Relaxed structures: MgZn3S2Se2

Films of MgZn3S2Se2 with (11-20) faces were cut to different thicknesses. Each has the bulk's composition, and bare surfaces. Indices refer to the conventional cell of the ordered crystal (P3m1). The in-plane lattice was held at the bulk's, and all atoms relaxed.

MgZn3S2Se2 (P3m1), relaxed in PBEsol (VASP):
{"group": "P3m1", "cell": {"a": 3.924, "c": 12.968}, "sites": [["Mg", "1a", 0, 0, 0.2619], ["S", "1a", 0, 0, 0.4509], ["S", "1c", "2/3", "1/3", 0.6859], ["Se", "1a", 0, 0, 0.9286], ["Se", "1c", "2/3", "1/3", 0.1819], ["Zn", "1a", 0, 0, 0.7399], ["Zn", "1c", "2/3", "1/3", 0.5063], ["Zn", "1c", "2/3", "1/3", 0.9946]]}

The (11-20) surface of MgZn3S2Se2 (P3m1), 3.9 Å film, relaxed in PBEsol (VASP):
16
Lattice="12.968 0 0 0 6.7969 0 0 0 14.9622" pbc="T T F"
Se 10.739 5.843 6.12
Se 0.943 3.39 6.282
S 7.345 3.383 6.49
S 4.178 5.506 6.508
Zn 3.145 3.608 7.149
Mg 9.591 3.88 7.142
Zn 12.867 5.381 7.087
Zn 6.306 5.26 7.192
Zn 3.145 0.209 7.813
Mg 9.591 0.482 7.82
Zn 6.306 1.862 7.77
Zn 12.867 1.983 7.875
S 4.178 2.107 8.455
S 7.345 6.781 8.472
Se 0.943 6.788 8.681
Se 10.739 2.444 8.842

The (11-20) surface of MgZn3S2Se2 (P3m1), 5.9 Å film, relaxed in PBEsol (VASP):
24
Lattice="12.968 0 0 0 6.7969 0 0 0 16.9244" pbc="T T F"
Se 10.62 5.873 6.174
Se 0.936 3.271 6.32
S 7.177 3.296 6.467
S 4.136 5.729 6.499
Mg 9.51 3.703 6.677
Zn 12.817 5.315 6.846
Zn 3.168 3.75 6.961
Zn 6.278 5.285 6.986
S 4.139 2.253 8.462
Zn 6.541 2.269 8.462
Zn 0.218 2.35 8.462
Se 10.692 2.362 8.462
Se 0.932 6.777 8.462
Zn 3.437 6.766 8.462
S 7.302 6.772 8.462
Mg 9.829 6.759 8.462
Zn 6.278 5.285 9.938
Zn 3.168 3.75 9.963
Zn 12.817 5.315 10.078
Mg 9.51 3.703 10.248
S 4.136 5.729 10.426
S 7.177 3.296 10.457
Se 0.936 3.271 10.605
Se 10.62 5.873 10.75

The (11-20) surface of MgZn3S2Se2 (P3m1), 7.8 Å film, relaxed in PBEsol (VASP):
32
Lattice="12.968 0 0 0 6.7969 0 0 0 18.8866" pbc="T T F"
Se 10.629 5.832 6.064
Se 0.942 3.3 6.29
S 7.152 3.333 6.484
S 4.115 5.689 6.535
Mg 9.479 3.731 6.739
Zn 12.79 5.306 6.888
Zn 3.134 3.738 7.082
Zn 6.235 5.283 7.12
Mg 9.751 6.794 8.25
Zn 0.149 2.308 8.338
Zn 6.505 2.249 8.403
Zn 3.4 6.782 8.415
S 4.134 2.239 8.517
Se 10.656 2.348 8.466
Se 0.92 6.78 8.466
S 7.269 6.787 8.515
Se 0.92 3.381 10.421
S 7.269 3.388 10.372
S 4.134 5.637 10.37
Se 10.656 5.746 10.42
Zn 3.4 3.384 10.472
Zn 6.505 5.648 10.483
Zn 0.149 5.706 10.548
Mg 9.751 3.396 10.637
Zn 3.134 0.34 11.804
Zn 6.235 1.885 11.767
Zn 12.79 1.908 11.998
Mg 9.479 0.333 12.148
S 4.115 2.291 12.352
S 7.152 6.732 12.403
Se 0.942 6.698 12.597
Se 10.629 2.434 12.823

The (11-20) surface of MgZn3S2Se2 (P3m1), 9.8 Å film, relaxed in PBEsol (VASP):
40
Lattice="12.968 0 0 0 6.7969 0 0 0 20.8488" pbc="T T F"
Se 10.616 5.844 6.04
Se 0.941 3.29 6.29
S 7.126 3.335 6.523
Mg 9.462 3.73 6.647
S 4.096 5.703 6.579
Zn 12.778 5.299 6.846
Zn 3.122 3.743 7.092
Zn 6.217 5.29 7.136
Se 10.661 2.328 8.334
Mg 9.743 6.776 8.253
Zn 0.152 2.308 8.354
Se 0.906 6.78 8.422
S 7.262 0.009 8.513
S 4.119 2.231 8.524
Zn 6.483 2.262 8.462
Zn 3.381 6.777 8.479
Se 0.94 3.378 10.424
Zn 3.414 3.401 10.424
S 7.202 3.387 10.424
Mg 9.666 3.367 10.424
Zn 0.077 5.667 10.424
S 4.137 5.66 10.424
Zn 6.498 5.661 10.424
Se 10.6 5.725 10.424
S 7.262 0.009 12.336
S 4.119 2.231 12.325
Zn 6.483 2.262 12.387
Se 0.906 6.78 12.426
Zn 3.381 6.777 12.369
Zn 0.152 2.308 12.495
Se 10.661 2.328 12.515
Mg 9.743 6.776 12.596
Zn 6.217 5.29 13.713
Zn 3.122 3.743 13.757
Zn 12.778 5.299 14.003
Mg 9.462 3.73 14.202
S 7.126 3.335 14.325
S 4.096 5.703 14.27
Se 0.941 3.29 14.558
Se 10.616 5.844 14.809
